Relaxed structures: Ag4Cu5

The amount of Au in Ag4Cu5 was varied, by putting it in place of one Ag atom (site 3 of 4) in cells of 63, 36 and 9 atoms. In each cell the atoms and the lattice relaxed.

Ag4Cu5 (P3m1), relaxed in PBEsol+D3(BJ) (GPAW):
{"group": "P3m1", "cell": {"a": 2.695, "c": 19.133}, "sites": [["Ag", "1a", 0, 0, 0.6354], ["Ag", "1b", "1/3", "2/3", 0.7606], ["Ag", "1c", "2/3", "1/3", 0.2106], ["Ag", "1c", "2/3", "1/3", 0.886], ["Cu", "1a", 0, 0, 0.3233], ["Cu", "1a", 0, 0, 0.9985], ["Cu", "1b", "1/3", "2/3", 0.0979], ["Cu", "1b", "1/3", "2/3", 0.4231], ["Cu", "1c", "2/3", "1/3", 0.523]]}

Ag4Cu5 (P3m1), relaxed in vdW-DF2 (VASP):
{"group": "P3m1", "cell": {"a": 2.895, "c": 20.452}, "sites": [["Ag", "1a", 0, 0, 0.632], ["Ag", "1b", "1/3", "2/3", 0.7602], ["Ag", "1c", "2/3", "1/3", 0.2115], ["Ag", "1c", "2/3", "1/3", 0.8889], ["Cu", "1a", 0, 0, 0.0017], ["Cu", "1a", 0, 0, 0.3246], ["Cu", "1b", "1/3", "2/3", 0.0982], ["Cu", "1b", "1/3", "2/3", 0.4219], ["Cu", "1c", "2/3", "1/3", 0.5194]]}

Ag4Cu5 (P3m1), relaxed in rev-vdW-DF2 (CP2K):
{"group": "P3m1", "cell": {"a": 2.776, "c": 19.692}, "sites": [["Ag", "1a", 0, 0, 0.6348], ["Ag", "1b", "1/3", "2/3", 0.7604], ["Ag", "1c", "2/3", "1/3", 0.2108], ["Ag", "1c", "2/3", "1/3", 0.8864], ["Cu", "1a", 0, 0, 0.3238], ["Cu", "1a", 0, 0, 0.9992], ["Cu", "1b", "1/3", "2/3", 0.0977], ["Cu", "1b", "1/3", "2/3", 0.423], ["Cu", "1c", "2/3", "1/3", 0.5222]]}

Au substituting for Ag (site 3 of 4) in Ag4Cu5 (P3m1), 3.57% Au, relaxed in r2SCAN (our DFT code):
{"group": "P3", "cell": {"a": 7.28, "c": 19.554}, "sites": [["Ag", "1a", 0, 0, 0.6332], ["Ag", "1b", "1/3", "2/3", 0.888], ["Ag", "1c", "2/3", "1/3", 0.7607], ["Ag", "3d", 0.047, 0.8101, 0.2112], ["Ag", "3d", 0.0477, 0.8095, 0.8876], ["Ag", "3d", 0.0952, 0.619, 0.7606], ["Ag", "3d", 0.143, 0.4286, 0.6332], ["Ag", "3d", 0.2381, 0.0476, 0.7604], ["Ag", "3d", 0.4286, 0.2857, 0.6333], ["Ag", "3d", 0.476, 0.0953, 0.888], ["Ag", "3d", 0.4768, 0.0965, 0.2111], ["Au", "1b", "1/3", "2/3", 0.2114], ["Cu", "1a", 0, 0, 0.0001], ["Cu", "1a", 0, 0, 0.3242], ["Cu", "1b", "1/3", "2/3", 0.5204], ["Cu", "1c", "2/3", "1/3", 0.0981], ["Cu", "1c", "2/3", "1/3", 0.4226], ["Cu", "3d", 0.0466, 0.809, 0.5204], ["Cu", "3d", 0.0949, 0.619, 0.4222], ["Cu", "3d", 0.0968, 0.6192, 0.0987], ["Cu", "3d", 0.1427, 0.428, 0.0007], ["Cu", "3d", 0.1436, 0.4296, 0.3237], ["Cu", "3d", 0.2376, 0.0496, 0.0979], ["Cu", "3d", 0.238, 0.0459, 0.4221], ["Cu", "3d", 0.4287, 0.2878, 0.0007], ["Cu", "3d", 0.4289, 0.2841, 0.3243], ["Cu", "3d", 0.476, 0.0949, 0.5206]]}

Au substituting for Ag (site 3 of 4) in Ag4Cu5 (P3m1), 3.57% Au, relaxed in PBEsol (our DFT code):
{"group": "P3", "cell": {"a": 7.224, "c": 19.385}, "sites": [["Ag", "1a", 0, 0, 0.6345], ["Ag", "1b", "1/3", "2/3", 0.8868], ["Ag", "1c", "2/3", "1/3", 0.7607], ["Ag", "3d", 0.047, 0.8101, 0.2109], ["Ag", "3d", 0.0477, 0.8095, 0.8866], ["Ag", "3d", 0.0953, 0.619, 0.7606], ["Ag", "3d", 0.143, 0.4286, 0.6345], ["Ag", "3d", 0.2381, 0.0476, 0.7606], ["Ag", "3d", 0.4286, 0.2857, 0.6346], ["Ag", "3d", 0.4761, 0.0953, 0.8868], ["Ag", "3d", 0.4768, 0.0964, 0.2108], ["Au", "1b", "1/3", "2/3", 0.2108], ["Cu", "1a", 0, 0, 0.3238], ["Cu", "1a", 0, 0, 0.9991], ["Cu", "1b", "1/3", "2/3", 0.5217], ["Cu", "1c", "2/3", "1/3", 0.0978], ["Cu", "1c", "2/3", "1/3", 0.4231], ["Cu", "3d", 0.0468, 0.8091, 0.5218], ["Cu", "3d", 0.095, 0.619, 0.4227], ["Cu", "3d", 0.0961, 0.6192, 0.0983], ["Cu", "3d", 0.1427, 0.4282, 0.9995], ["Cu", "3d", 0.1435, 0.4295, 0.3233], ["Cu", "3d", 0.2377, 0.0489, 0.0978], ["Cu", "3d", 0.238, 0.0462, 0.4227], ["Cu", "3d", 0.4286, 0.2871, 0.9995], ["Cu", "3d", 0.4289, 0.2843, 0.3239], ["Cu", "3d", 0.476, 0.0949, 0.5219]]}

Au substituting for Ag (site 3 of 4) in Ag4Cu5 (P3m1), 3.57% Au, relaxed in vdW-DF2 (VASP):
{"group": "P3", "cell": {"a": 7.67, "c": 20.452}, "sites": [["Ag", "1a", 0, 0, 0.6315], ["Ag", "1b", "1/3", "2/3", 0.8899], ["Ag", "1c", "2/3", "1/3", 0.7607], ["Ag", "3d", 0.0469, 0.8103, 0.2118], ["Ag", "3d", 0.0477, 0.8094, 0.8887], ["Ag", "3d", 0.0954, 0.6189, 0.7605], ["Ag", "3d", 0.1433, 0.4285, 0.6314], ["Ag", "3d", 0.2381, 0.0476, 0.7602], ["Ag", "3d", 0.4288, 0.2857, 0.632], ["Ag", "3d", 0.4758, 0.0954, 0.8893], ["Ag", "3d", 0.4771, 0.0968, 0.2112], ["Au", "1b", "1/3", "2/3", 0.2116], ["Cu", "1a", 0, 0, 0.0012], ["Cu", "1a", 0, 0, 0.3251], ["Cu", "1b", "1/3", "2/3", 0.5182], ["Cu", "1c", "2/3", "1/3", 0.098], ["Cu", "1c", "2/3", "1/3", 0.4225], ["Cu", "3d", 0.0436, 0.8067, 0.5186], ["Cu", "3d", 0.0938, 0.619, 0.4214], ["Cu", "3d", 0.0979, 0.6197, 0.0987], ["Cu", "3d", 0.1411, 0.426, 0.0023], ["Cu", "3d", 0.144, 0.4307, 0.3243], ["Cu", "3d", 0.2373, 0.0521, 0.0981], ["Cu", "3d", 0.2374, 0.0429, 0.4217], ["Cu", "3d", 0.4289, 0.2898, 0.0021], ["Cu", "3d", 0.429, 0.2812, 0.3252], ["Cu", "3d", 0.476, 0.094, 0.519]]}

Au substituting for Ag (site 3 of 4) in Ag4Cu5 (P3m1), 6.25% Au, relaxed in r2SCAN (our DFT code):
{"group": "P3m1", "cell": {"a": 5.51, "c": 19.521}, "sites": [["Ag", "1a", 0, 0, 0.8873], ["Ag", "1b", "1/3", "2/3", 0.7606], ["Ag", "1c", "2/3", "1/3", 0.6331], ["Ag", "3d", 0, 0.5, 0.2111], ["Ag", "3d", 0.1667, 0.3334, 0.6334], ["Ag", "3d", 0.3334, 0.1667, 0.7603], ["Ag", "3d", 0.5001, 0.0001, 0.8879], ["Au", "1a", 0, 0, 0.2113], ["Cu", "1a", 0, 0, 0.521], ["Cu", "1b", "1/3", "2/3", 0.0972], ["Cu", "1b", "1/3", "2/3", 0.4217], ["Cu", "1c", "2/3", "1/3", 0.0012], ["Cu", "1c", "2/3", "1/3", 0.3247], ["Cu", "3d", 0.001, 0.5005, 0.5207], ["Cu", "3d", 0.166, 0.3319, 0.0003], ["Cu", "3d", 0.1661, 0.3322, 0.3237], ["Cu", "3d", 0.3315, 0.1658, 0.0985], ["Cu", "3d", 0.3326, 0.1663, 0.4225]]}

Au substituting for Ag (site 3 of 4) in Ag4Cu5 (P3m1), 6.25% Au, relaxed in PBEsol (our DFT code):
{"group": "P3m1", "cell": {"a": 5.468, "c": 19.35}, "sites": [["Ag", "1a", 0, 0, 0.8864], ["Ag", "1b", "1/3", "2/3", 0.7607], ["Ag", "1c", "2/3", "1/3", 0.6344], ["Ag", "3d", 0, 0.5, 0.2108], ["Ag", "3d", 0.1667, 0.3334, 0.6346], ["Ag", "3d", 0.3334, 0.1667, 0.7605], ["Ag", "3d", 0.5001, 0.0001, 0.8868], ["Au", "1a", 0, 0, 0.211], ["Cu", "1a", 0, 0, 0.5223], ["Cu", "1b", "1/3", "2/3", 0.0972], ["Cu", "1b", "1/3", "2/3", 0.4223], ["Cu", "1c", "2/3", "1/3", 0.3242], ["Cu", "1c", "2/3", "1/3", 0.9999], ["Cu", "3d", 0.0008, 0.5004, 0.5221], ["Cu", "3d", 0.1662, 0.3324, 0.9992], ["Cu", "3d", 0.1663, 0.3325, 0.3234], ["Cu", "3d", 0.332, 0.166, 0.0981], ["Cu", "3d", 0.3328, 0.1664, 0.423]]}

Au substituting for Ag (site 3 of 4) in Ag4Cu5 (P3m1), 6.25% Au, relaxed in vdW-DF2 (VASP):
{"group": "P3m1", "cell": {"a": 5.8, "c": 20.406}, "sites": [["Ag", "1a", 0, 0, 0.8879], ["Ag", "1b", "1/3", "2/3", 0.7604], ["Ag", "1c", "2/3", "1/3", 0.6319], ["Ag", "3d", 0.1667, 0.3334, 0.6321], ["Ag", "3d", 0.3335, 0.1668, 0.7601], ["Ag", "3d", 0.5, 0.0001, 0.2113], ["Ag", "3d", 0.5001, 0.0001, 0.8892], ["Au", "1a", 0, 0, 0.2121], ["Cu", "1a", 0, 0, 0.5198], ["Cu", "1b", "1/3", "2/3", 0.097], ["Cu", "1b", "1/3", "2/3", 0.4213], ["Cu", "1c", "2/3", "1/3", 0.0027], ["Cu", "1c", "2/3", "1/3", 0.3255], ["Cu", "3d", 0.0007, 0.5003, 0.5192], ["Cu", "3d", 0.1652, 0.3304, 0.0015], ["Cu", "3d", 0.1669, 0.3337, 0.3244], ["Cu", "3d", 0.3314, 0.1657, 0.0986], ["Cu", "3d", 0.3317, 0.1658, 0.4221]]}

Au substituting for Ag (site 3 of 4) in Ag4Cu5 (P3m1), 25% Au, relaxed in r2SCAN (our DFT code):
9
Lattice="2.7668 0 0 -1.3834 2.3961 0 0 0 19.446" pbc="T T T"
Cu 0 0 0.011
Cu 0 1.597 1.907
Au 1.383 0.799 4.105
Cu 0 0 6.302
Cu 0 1.597 8.212
Cu 1.383 0.799 10.129
Ag 0 0 12.316
Ag 0 1.597 14.787
Ag 1.383 0.799 17.262

Au substituting for Ag (site 3 of 4) in Ag4Cu5 (P3m1), 25% Au, relaxed in PBEsol (our DFT code):
9
Lattice="2.7452 0 0 -1.3726 2.3774 0 0 0 19.2925" pbc="T T T"
Cu 0 1.585 1.882
Au 1.373 0.792 4.067
Cu 0 0 6.25
Cu 0 1.585 8.16
Cu 1.373 0.792 10.076
Ag 0 0 12.244
Ag 0 1.585 14.672
Ag 1.373 0.792 17.103
Cu 0 0 19.276

Au substituting for Ag (site 3 of 4) in Ag4Cu5 (P3m1), 25% Au, relaxed in PBEsol+D3(BJ) (GPAW):
9
Lattice="2.7159 0 0 -1.3579 2.352 0 0 0 19.0615" pbc="T T T"
Cu 0 1.568 1.839
Au 1.358 0.784 4.014
Cu 0 0 6.188
Cu 0 1.568 8.081
Cu 1.358 0.784 9.98
Ag 0 0 12.116
Ag 0 1.568 14.496
Ag 1.358 0.784 16.877
Cu 0 0 19.017

Au substituting for Ag (site 3 of 4) in Ag4Cu5 (P3m1), 25% Au, relaxed in vdW-DF2 (VASP):
9
Lattice="2.9176 0 0 -1.4588 2.5267 0 0 0 20.2655" pbc="T T T"
Cu 0 0 0.04
Cu 0 1.684 1.988
Au 1.459 0.842 4.287
Cu 0 0 6.581
Cu 0 1.684 8.545
Cu 1.459 0.842 10.525
Ag 0 0 12.808
Ag 0 1.684 15.408
Ag 1.459 0.842 18.011

Au substituting for Ag (site 3 of 4) in Ag4Cu5 (P3m1), 25% Au, relaxed in LAK (VASP):
9
Lattice="2.8419 0 0 -1.421 2.4612 0 0 0 20.0771" pbc="T T T"
Cu 0 0 0.086
Cu 0 1.641 2.024
Au 1.421 0.82 4.257
Cu 0 0 6.493
Cu 0 1.641 8.435
Cu 1.421 0.82 10.385
Ag 0 0 12.661
Ag 0 1.641 15.257
Ag 1.421 0.82 17.866

Au substituting for Ag (site 3 of 4) in Ag4Cu5 (P3m1), 25% Au, relaxed in HSE06 (our DFT code):
9
Lattice="2.7877 0 0 -1.3939 2.4142 0 0 0 19.7805" pbc="T T T"
Cu 0 1.61 1.96
Au 1.394 0.805 4.18
Cu 0 0 6.394
Cu 0 1.61 8.355
Cu 1.394 0.805 10.324
Ag 0 0 12.553
Ag 0 1.61 15.039
Ag 1.394 0.805 17.527
Cu 0 0 19.769

Au substituting for Ag (site 3 of 4) in Ag4Cu5 (P3m1), 25% Au, relaxed in rev-vdW-DF2 (CP2K):
9
Lattice="2.7878 0 0 -1.3939 2.4143 0 0 0 19.593" pbc="T T T"
Cu 0 1.61 1.922
Au 1.394 0.805 4.132
Cu 0 0 6.339
Cu 0 1.61 8.279
Cu 1.394 0.805 10.228
Ag 0 0 12.435
Ag 0 1.61 14.9
Ag 1.394 0.805 17.369
Cu 0 0 19.586
